Tetragonal Li2BeSnSe4 from first principles

Li2BeSnSe4 was derived from Li2BeSiSe4 (I-4) by replacing Si by Sn.

Method
We optimised the atoms and lattice with plane-wave PBEsol in GPAW, keeping the symmetry. We then ran LDA+SOC (VASP) on the result. For comparison we relaxed it with the hybrid HSE06 (VASP).

Computing times, on virtual CPUs of a shared Intel Xeon server
Method | k-points | One run
PBEsol (GPAW) | 6×6×6 | 93 s on 2 CPUs
LDA+SOC (VASP) | 6×6×6 | not given
r2SCAN (GPAW) | 6×6×6 | 2.7 min on 4 CPUs
DD-r2SCANH (VASP) | 3×3×3 | not given
HSE06 (VASP) | 3×3×3 | not given
One run is the wall time to compute the 8-atom cell from scratch, at fixed geometry with those k-points, plus any analysis of its bands, orbitals and charges, which differs between methods. One run of DD-r2SCANH (VASP) leaves out the run for its permittivity. Semilocal runs correct the energies, forces and stresses of HSE06 (VASP) for a coarse k-mesh, and a single run's time leaves them out.

The HSE06 k-mesh is coarse, which can put its gap about 0.05 eV off.

Structure
The crystal is tetragonal (I-4). Its primitive cell in JSON:
{"lattice_angstrom": [[-2.9285, 2.9285, 5.3131], [2.9285, -2.9285, 5.3131], [2.9285, 2.9285, -5.3131]], "species": ["Li", "Li", "Be", "Sn", "Se", "Se", "Se", "Se"], "fractional": [[0.0, 0.0, 0.0], [0.25, 0.75, 0.5], [0.5, 0.5, 0.0], [0.75, 0.25, 0.5], [0.3832, 0.8394, 0.999], [0.1606, 0.1596, 0.5438], [0.8404, 0.3842, 0.001], [0.6158, 0.6168, 0.4562]]}

Li has 4 Se at 2.54 to 2.55 Å; Be has 4 Se at 2.23 Å; Sn has 4 Se at 2.55 Å.

Properties
Property | PBEsol | HSE06 | LDA+SOC
Band gap (eV) | 1.84 | 2.89 | 1.68
Formation energy (eV/atom) | −0.811 | −0.949 | n/a
Volume per atom (Å³) | 22.78 | 22.91 | n/a
Bulk modulus (GPa) | 39 | n/a | n/a
Harmonic-mean electron mass (m_e) | 0.291 | 0.334 | 0.280
Harmonic-mean hole mass (m_e) | 0.50 | 0.53 | 0.45

In PBEsol the gap is direct; the valence edge is mainly Se p; the conduction edge is mainly Se p and Sn s.

Stability
At 0 K, PBEsol finds no imaginary vibration at the zone centre.